Relaxed structures: AuMn

One point defect at a time was put into AuMn: Mn vacancy; Au vacancy; Mn-on-Au antisite. The perfect cell has 32 atoms. Its lattice was held, and the atoms relaxed.

A neutral Mn vacancy in AuMn (Pm-3m), 32-atom cell, spin-polarized, relaxed in PBEsol (VASP):
{"group": "Fm-3m", "cell": {"a": 12.549}, "sites": [["Au", "32f", 0.12, 0.12, 0.38], ["Au", "32f", 0.1256, 0.1256, 0.1256], ["Mn", "4a", 0, 0, 0], ["Mn", "8c", 0.25, 0.25, 0.25], ["Mn", "24d", 0, 0.25, 0.25], ["Mn", "24e", 0, 0, 0.2473]]}

A neutral Au vacancy in AuMn (Pm-3m), 32-atom cell, spin-polarized, relaxed in PBEsol (VASP):
{"group": "Fm-3m", "cell": {"a": 12.549}, "sites": [["Au", "4a", 0, 0, 0], ["Au", "8c", 0.25, 0.25, 0.25], ["Au", "24d", 0, 0.25, 0.25], ["Au", "24e", 0, 0, 0.2503], ["Mn", "32f", 0.1214, 0.1214, 0.3786], ["Mn", "32f", 0.125, 0.125, 0.125]]}

A neutral Mn-on-Au antisite in AuMn (Pm-3m), 32-atom cell, spin-polarized, relaxed in PBEsol (VASP):
{"group": "F-43m", "cell": {"a": 12.549}, "sites": [["Au", "4b", 0, 0, 0.5], ["Au", "4c", 0.25, 0.25, 0.25], ["Au", "4d", 0.25, 0.25, 0.75], ["Au", "24f", 0, 0, 0.2462], ["Au", "24g", 0.0014, 0.25, 0.75], ["Mn", "4a", 0, 0, 0], ["Mn", "16e", 0.1225, 0.1225, 0.8775], ["Mn", "16e", 0.1242, 0.1242, 0.6242], ["Mn", "16e", 0.1246, 0.1246, 0.3754], ["Mn", "16e", 0.1264, 0.1264, 0.1264]]}
